Relaxed structures: AmI3

Superlattices of AmI3 and LaI3 were built with (0001) interfaces. Each has n planes of Am and then n of La, and n was varied. Each stands free: its atoms and lattice relaxed, so the two kinds of layer share one in-plane lattice. The two pure crystals are given unstrained, in the same structure.

LaAmI6 (P-6), 1 + 1 superlattice, spin-polarized, relaxed in r2SCAN:
{"group": "P-6", "cell": {"a": 9.007, "c": 4.586}, "sites": [["Am", "1d", "1/3", "2/3", 0.5], ["I", "3j", 0.0613, 0.4242, 0], ["I", "3k", 0.2802, 0.2412, 0.5], ["La", "1a", 0, 0, 0]]}

LaI3 (P63/m), relaxed in PBEsol:
{"group": "P6_3/m", "cell": {"a": 8.698, "c": 4.637}, "sites": [["I", "6h", 0.0864, 0.3856, 0.25], ["La", "2d", "1/3", "2/3", 0.75]]}
